MnFe2Sn (Fm-3m)

MnFe2Sn was derived from MnFe2Si (Fm-3m) by replacing Si by Sn.

Our DFT code relaxed the cell in PBEsol, with our DFT code's soft PAW datasets, plane waves to 420 eV, Gaussian smearing of 0.1 eV. That geometry also served for HLE17 (VASP). A copy was also relaxed with the hybrid HSE06 (our DFT code) and the machine-learned potential SevenNet-l3i5.

Computing times, on virtual CPUs of a shared AMD EPYC server
Method | k-points | One run
PBEsol (our DFT code) | 12×12×12 | 37 s on 1 CPU
HLE17 (VASP) | 12×12×12 | not given
r2SCAN (VASP) | 12×12×12 | not given
HSE06 (our DFT code) | 10×10×10 | 32 s on 12 CPUs
RPA@PBEsol (VASP) | n/a | not given
SevenNet-l3i5 | n/a | under 1 s on 1 CPU
PBEsol+DMFT (w2dynamics) | 18×18×18 | not given
One run is the wall time to compute the 4-atom cell from scratch, at fixed geometry with those k-points, plus any analysis of its bands, orbitals and charges, which differs between methods. The RPA's time for a cell covers about twenty starts of its program, on the primitive cell and several k-meshes, which count as one run. DMFT's k-points and times are for primitive cells, which can have fewer atoms, and one run covers its bands and all the iterations of its loop.

The formation energy's elemental references include antiferromagnetic fcc Mn. HSE06 tends to make a metal's bands too wide and its moments too large, so a GGA is often nearer to measurement. HLE17 is the meta-GGA TPSS with its exchange raised by a quarter and its correlation halved, for band gaps. The density of states is a broadened average over interpolated bands, and can be 20% or more from the value at the Fermi level itself. Bulk MnFe2Sn was computed with parallel spins. At its relaxed geometry under PBEsol, the lower of two antiparallel starts ends about 30 meV per magnetic atom lower, so the moment, gap and stability given are not the ground state's.

The crystal is cubic, Fm-3m (No. 225), with a = 5.871 Å. Its sites are Sn 4b (0, 0, 1/2); Mn 4a (0, 0, 0); Fe 8c (1/4, 1/4, 1/4).

At 0 K, PBEsol finds no imaginary vibration at the zone centre, though r2SCAN in the program VASP finds it unstable against strain. In PBEsol it is unstable against its elements. The RPA's numerical error is about 5 meV per atom in a crystal with a clear gap and 15 in one without (40 in a magnetic metal), or at times three times that, so it doesn't resolve smaller differences. Its formation energies count from magnetic elements whose own energies can be 0.1 to 0.2 eV per atom off. In RPA@PBEsol (VASP), at the PBEsol geometry and so with some strain energy, this crystal's formation energy from the elements is 0.079 eV/atom.

Property | Method and value
Formation energy (eV/atom) | PBEsol gives 0.088, SevenNet-l3i5 gives 0.074
Spin moment per atom (μB) | PBEsol gives 0.76, HSE06 gives 2.48, HLE17 gives 1.96
Volume per atom (Å³) | PBEsol gives 12.65, SevenNet-l3i5 gives 13.39
Bulk modulus (GPa) | PBEsol gives 203, SevenNet-l3i5 gives 140
Density of states at E_F (states/eV per atom) | PBEsol gives 1.16, HSE06 gives 0.74, HLE17 gives 1.40
Shear modulus (GPa) | PBEsol gives 61, SevenNet-l3i5 gives 39
Highest phonon at Γ (cm⁻¹) | PBEsol gives 261, SevenNet-l3i5 gives 235

It has no band gap in PBEsol, and the states at the Fermi level are mainly Fe d. It has none in HSE06 either. Dynamical mean-field theory (PBEsol+DMFT in w2dynamics; U = 6.6 eV and J = 0.82 eV on Fe d; U = 6 eV and J = 0.76 eV on Mn d) describes the paramagnet at 600 K. Such results depend on U and J. The paramagnet is a bad metal, in which d electrons of Mn scatter too strongly to form quasiparticles, so it has no mass enhancement. It has unscreened d moments of up to 3.0 μB.